Relaxed structures: Pb4S2SeTe

In Pb4S2SeTe, every Pb atom was replaced by Zn, Ge or Sn. Each began in the structure of Pb4S2SeTe, and the atoms and the lattice relaxed within its symmetry.

Pb4S2SeTe (R3m), relaxed in PBEsol:
{"group": "R3m", "cell": {"a": 4.303, "c": 42.132}, "sites": [["Pb", "3a", 0, 0, 0.1322], ["Pb", "3a", 0, 0, 0.3709], ["Pb", "3a", 0, 0, 0.6205], ["Pb", "3a", 0, 0, 0.8762], ["S", "3a", 0, 0, 0.2485], ["S", "3a", 0, 0, 0.504], ["Se", "3a", 0, 0, 0.996], ["Te", "3a", 0, 0, 0.7516]]}

Zn4S2SeTe (R3m), unstable to distortion according to a learned potential, relaxed in PBEsol:
{"group": "R3m", "cell": {"a": 3.669, "c": 37.167}, "sites": [["S", "3a", 0, 0, 0.2482], ["S", "3a", 0, 0, 0.5043], ["Se", "3a", 0, 0, 0.9953], ["Te", "3a", 0, 0, 0.7514], ["Zn", "3a", 0, 0, 0.1362], ["Zn", "3a", 0, 0, 0.3676], ["Zn", "3a", 0, 0, 0.6191], ["Zn", "3a", 0, 0, 0.8779]]}

Sn4S2SeTe (R3m), held on the lattice of Pb4S2SeTe, relaxed in PBEsol:
{"group": "R3m", "cell": {"a": 4.303, "c": 42.135}, "sites": [["S", "3a", 0, 0, 0.2517], ["S", "3a", 0, 0, 0.5072], ["Se", "3a", 0, 0, 0.9985], ["Sn", "3a", 0, 0, 0.1296], ["Sn", "3a", 0, 0, 0.3682], ["Sn", "3a", 0, 0, 0.6177], ["Sn", "3a", 0, 0, 0.8735], ["Te", "3a", 0, 0, 0.7536]]}
